Relaxed structures: SbI3Cl8

In SbI3Cl8, a fraction x of the Cl atoms was replaced by F. Every composition used one cell of 12 atoms with 8 of these sites, and the atoms and the lattice relaxed.

SbI3Cl5F3 (P1), relaxed in r2SCAN+D3(BJ)-ATM (our DFT code):
12
Lattice="6.931 -0.3164 -0.0112 1.0419 -0.1265 -6.876 -0.285 7.6445 -0.7127" pbc="T T T"
Sb 4.382 3.588 -7.231
Cl 4.215 5.815 -6.515
F 2.84 3.1 -6.123
Cl 5.848 3.107 -5.461
I 2.415 1.092 -4.648
Cl 1.755 6.847 -4.044
F 5.823 -0.042 -3.414
I 5.236 6.104 -2.957
Cl 1.88 4.172 -2.152
F 4.889 4.238 -1.502
Cl 3.548 1.506 -1.12
I 6.905 -0.299 -0.08

SbI3ClF7 (P1), relaxed in r2SCAN+D3(BJ)-ATM (our DFT code):
12
Lattice="6.1121 0.0203 0.4022 0.5088 0.1916 -6.294 0.0189 7.5712 -0.9371" pbc="T T T"
Sb 3.598 3.992 -6.522
I 6.613 0.257 -5.894
F 3.461 5.729 -5.788
F 2.1 3.405 -5.415
F 4.745 3.537 -5.108
I 1.94 1.386 -4.091
F 1.794 7.347 -3.989
F 4.843 0.335 -2.918
I 4.723 6.351 -2.736
Cl 1.678 4.342 -1.976
F 4.627 4.395 -1.266
F 3.273 2.04 -0.895

SbI3F8 (P-1), relaxed in PBE+D3(BJ) (VASP) (doubtful):
{"group": "P-1", "cell": {"a": 5.889, "b": 6.363, "c": 7.263, "alpha": 79.3, "beta": 86.21, "gamma": 88.47}, "sites": [["F", "2i", 0.2449, 0.8214, 0.4632], ["F", "2i", 0.2453, 0.4868, 0.984], ["F", "2i", 0.2929, 0.2129, 0.5671], ["F", "2i", 0.4958, 0.1386, 0.2441], ["I", "1a", 0, 0, 0], ["I", "2i", 0.2405, 0.6328, 0.1964], ["Sb", "1f", 0.5, 0, 0.5]]}

SbI3F8 (P-1), relaxed in r2SCAN+D3(BJ)-ATM (our DFT code):
{"group": "P-1", "cell": {"a": 5.704, "b": 6.36, "c": 7.411, "alpha": 78.27, "beta": 86.5, "gamma": 89.22}, "sites": [["F", "2i", 0.2434, 0.8235, 0.457], ["F", "2i", 0.2478, 0.4903, 0.9929], ["F", "2i", 0.2872, 0.2022, 0.5689], ["F", "2i", 0.4979, 0.1501, 0.2537], ["I", "1a", 0, 0, 0], ["I", "2i", 0.2432, 0.6313, 0.1984], ["Sb", "1f", 0.5, 0, 0.5]]}
